Relaxed structures: Ag4Cu5

Films of Ag4Cu5 with (001) faces were cut to different thicknesses. Each has the bulk's composition, and bare surfaces. Indices refer to the conventional cell of the ordered crystal (P-1). On the cubic axes of the simpler crystal in which Cu and Ag aren't told apart, (001) is of the type {531}. The in-plane lattice was held at the bulk's, and all atoms relaxed.

Ag4Cu5 (P-1), relaxed in PBEsol:
{"group": "P-1", "cell": {"a": 4.619, "b": 4.697, "c": 6.022, "alpha": 83.95, "beta": 75.82, "gamma": 79.53}, "sites": [["Ag", "2i", 0.1057, 0.2204, 0.5687], ["Ag", "2i", 0.3448, 0.6649, 0.6853], ["Cu", "1a", 0, 0, 0], ["Cu", "2i", 0.2177, 0.4328, 0.1012], ["Cu", "2i", 0.4379, 0.8897, 0.1978]]}

Ag4Cu5 (P-1), relaxed in r2SCAN+rVV10:
{"group": "P-1", "cell": {"a": 4.62, "b": 4.703, "c": 6.059, "alpha": 84.06, "beta": 75.86, "gamma": 79.45}, "sites": [["Ag", "2i", 0.1051, 0.2202, 0.5698], ["Ag", "2i", 0.3461, 0.6644, 0.686], ["Cu", "1a", 0, 0, 0], ["Cu", "2i", 0.2174, 0.4328, 0.1], ["Cu", "2i", 0.4374, 0.8902, 0.1957]]}

The (001) surface of Ag4Cu5 (P-1), 5.8 Å film, relaxed in r2SCAN:
9
Lattice="4.7247 -0.0182 0 -0.8447 4.5489 0 0 0 18.02" pbc="T T F"
Ag 0.691 3.391 6.553
Ag 3.033 1.978 7.101
Cu 0.675 0.942 7.872
Cu 2.253 4.289 8.431
Cu -0.182 3.163 9.01
Cu 2.108 2.019 9.589
Cu 4.53 0.818 10.148
Ag 1.328 4.331 10.919
Ag 3.669 2.918 11.467

The (001) surface of Ag4Cu5 (P-1), 5.8 Å film, relaxed in PBEsol:
9
Lattice="4.6973 -0.0085 0 -0.8305 4.5445 0 0 0 18.02" pbc="T T F"
Ag 0.69 3.366 6.585
Ag 3.022 1.989 7.136
Cu 0.677 0.935 7.873
Cu 2.255 4.291 8.424
Cu -0.175 3.161 9.01
Cu 2.093 2.023 9.596
Cu 4.501 0.834 10.147
Ag 1.326 4.325 10.884
Ag 3.658 2.948 11.435

The (001) surface of Ag4Cu5 (P-1), 11.6 Å film, relaxed in r2SCAN:
18
Lattice="4.7247 -0.0182 0 -0.8447 4.5489 0 0 0 23.8381" pbc="T T F"
Ag 0.711 3.421 6.535
Ag 3.051 1.99 7.028
Cu 0.693 0.971 7.858
Cu 2.317 4.321 8.37
Cu -0.204 3.184 8.95
Cu 2.172 2.05 9.537
Cu 4.546 0.9 10.151
Ag 1.335 4.295 10.797
Ag 3.704 3.045 11.512
Ag 1.319 1.878 12.326
Ag 3.688 0.628 13.041
Cu 0.477 4.022 13.688
Cu 2.851 2.873 14.301
Cu 0.502 1.757 14.888
Cu 2.706 0.602 15.468
Cu -0.394 3.97 15.98
Ag 1.972 2.933 16.81
Ag 4.312 1.502 17.303

The (001) surface of Ag4Cu5 (P-1), 11.6 Å film, relaxed in PBEsol:
18
Lattice="4.6973 -0.0085 0 -0.8305 4.5445 0 0 0 23.8381" pbc="T T F"
Ag 0.704 3.38 6.615
Ag 3.034 1.985 7.111
Cu 0.69 0.949 7.909
Cu 2.309 4.306 8.414
Cu -0.2 3.165 9.004
Cu 2.152 2.039 9.59
Cu 4.509 0.894 10.199
Ag 1.328 4.283 10.823
Ag 3.685 3.05 11.53
Ag 1.319 1.881 12.308
Ag 3.676 0.647 13.015
Cu 0.495 4.036 13.639
Cu 2.852 2.891 14.248
Cu 0.507 1.774 14.834
Cu 2.695 0.625 15.424
Cu -0.383 3.99 15.929
Ag 1.97 2.946 16.727
Ag 4.3 1.551 17.223

The (001) surface of Ag4Cu5 (P-1), 17.5 Å film, relaxed in r2SCAN:
27
Lattice="4.7247 -0.0182 0 -0.8447 4.5489 0 0 0 29.6562" pbc="T T F"
Ag 0.718 3.449 6.478
Ag 3.056 2.015 6.965
Cu 0.699 0.998 7.798
Cu 2.324 4.349 8.315
Cu -0.198 3.211 8.896
Cu 2.181 2.073 9.478
Cu -0.164 0.941 10.09
Ag 1.348 4.317 10.745
Ag 3.722 3.059 11.458
Ag 1.338 1.907 12.281
Ag 3.705 0.64 12.975
Cu 0.501 4.045 13.674
Cu 2.907 2.901 14.234
Cu 0.48 1.778 14.828
Cu 2.778 0.636 15.422
Cu -0.385 4.06 15.983
Ag 1.981 2.897 16.681
Ag 4.347 1.631 17.375
Ag 1.963 0.478 18.198
Ag 3.492 3.769 18.912
Cu 1.124 2.614 19.566
Cu 3.504 1.465 20.178
Cu 1.159 0.344 20.76
Cu 2.516 3.737 21.341
Cu 0.262 2.558 21.858
Ag 2.629 1.523 22.691
Ag 0.243 0.107 23.178

The (001) surface of Ag4Cu5 (P-1), 17.5 Å film, relaxed in PBEsol:
27
Lattice="4.6973 -0.0085 0 -0.8305 4.5445 0 0 0 29.6562" pbc="T T F"
Ag 0.673 3.399 6.615
Ag 3.004 1.998 7.105
Cu 0.66 0.964 7.905
Cu 2.284 4.321 8.412
Cu -0.227 3.179 9.005
Cu 2.129 2.05 9.586
Cu 4.495 0.903 10.195
Ag 1.316 4.293 10.825
Ag 3.68 3.052 11.526
Ag 1.319 1.896 12.315
Ag 3.677 0.648 13.001
Cu 0.505 4.045 13.674
Cu 2.896 2.905 14.23
Cu 0.481 1.778 14.828
Cu 2.764 0.642 15.426
Cu -0.373 4.055 15.982
Ag 1.983 2.899 16.656
Ag 4.341 1.651 17.342
Ag 1.979 0.495 18.131
Ag 3.513 3.799 18.831
Cu 1.165 2.644 19.461
Cu 3.531 1.497 20.071
Cu 1.189 0.376 20.652
Cu 2.546 3.77 21.244
Cu 0.303 2.592 21.751
Ag 2.656 1.549 22.551
Ag 0.29 0.157 23.041

The (001) surface of Ag4Cu5 (P-1), 17.5 Å film, relaxed in r2SCAN+rVV10:
27
Lattice="4.7038 -0.0139 0 -0.8369 4.5413 0 0 0 29.6562" pbc="T T F"
Ag 0.705 3.429 6.548
Ag 3.035 1.998 7.037
Cu 0.688 0.98 7.865
Cu 2.31 4.327 8.375
Cu -0.202 3.19 8.955
Cu 2.162 2.059 9.537
Cu 4.528 0.913 10.147
Ag 1.335 4.3 10.79
Ag 3.701 3.051 11.498
Ag 1.331 1.897 12.302
Ag 3.69 0.64 12.991
Cu 0.506 4.037 13.679
Cu 2.899 2.897 14.234
Cu 0.48 1.776 14.828
Cu 2.764 0.64 15.422
Cu -0.383 4.056 15.978
Ag 1.974 2.897 16.665
Ag 4.332 1.64 17.354
Ag 1.962 0.486 18.159
Ag 3.491 3.778 18.866
Cu 1.136 2.624 19.509
Cu 3.502 1.478 20.119
Cu 1.162 0.361 20.701
Cu 2.517 3.751 21.281
Cu 0.272 2.571 21.791
Ag 2.628 1.539 22.619
Ag 0.255 0.122 23.108
